Trigonal MgCu4S3Te2 from first principles

MgCu4S3Te2 was built from MgZn4S3Te2 (R3m; itself made from ZnS by substitution) by replacing Zn by Cu.

Our DFT code relaxed the cell in r2SCAN, with our DFT code's soft PAW datasets, plane waves to 500 eV, Gaussian smearing of 0.1 eV. A copy was also relaxed with the hybrid HSE06 (our DFT code), PBEsol (our DFT code) and the machine-learned potential MACE-MPA-0.

Computing times, on virtual CPUs of a shared AMD EPYC server
Method | k-points | One run
r2SCAN (our DFT code) | 9×9×9 | 4 min on 1 CPU
PBEsol (our DFT code) | 9×9×9 | 2.3 min on 1 CPU
r2SCAN+SOC (our DFT code) | 9×9×9 | 2.9 min on 4 CPUs
mTASK (VASP) | 9×9×9 | not given
HSE06 (our DFT code) | 9×9×9 | 94 s on 16 CPUs
HSEsol (our DFT code) | 9×9×9 | 96 s on 16 CPUs
MACE-MPA-0 | n/a | under 1 s on 1 CPU
One run is the wall time to compute the 10-atom cell from scratch, at fixed geometry with those k-points, plus any analysis of its bands, orbitals and charges, which differs between methods.

The formation energy's elemental references include the S8 molecule. HSE06 tends to make a metal's bands too wide and its moments too large, so a GGA is often nearer to measurement. The density of states is a broadened average over interpolated bands, and can be 20% or more from the value at the Fermi level itself.

The crystal is trigonal (R3m). Its primitive cell in POSCAR format:
MgCu4S3Te2
1.0
-3.8118 0 0
1.9059 -3.3011 0
1.9059 1.1004 16.8095
Mg S Cu Te
1 3 4 2
Direct
0.7388 0.8694 0.6081
0.6525 0.3263 0.9788
0.5476 0.7738 0.3214
0.1004 0.0502 0.1506
0.5657 0.2829 0.8486
0.9018 0.4509 0.3527
0.4584 0.7292 0.1877
0.0113 0.0057 0.017
0.8488 0.9244 0.7731
0.008 0.504 0.5119

Formation energy (eV/atom): r2SCAN gives −0.288, HSE06 gives −0.175, PBEsol gives −0.209, MACE-MPA-0 gives −0.220
Volume per atom (Å³): r2SCAN gives 21.15, HSE06 gives 21.34, PBEsol gives 20.50, MACE-MPA-0 gives 21.85
Bulk modulus (GPa): MACE-MPA-0 gives 56
Density of states at E_F (states/eV per atom): r2SCAN gives 0.74, HSE06 gives 0.59, PBEsol gives 0.71
Highest phonon at Γ (cm⁻¹): r2SCAN gives 327, PBEsol gives 341, MACE-MPA-0 gives 311

It has no band gap in r2SCAN, and the states at the Fermi level are mainly S p and Cu d. It has none in HSE06 or HSEsol either.

At 0 K, r2SCAN finds no imaginary vibration at the zone centre.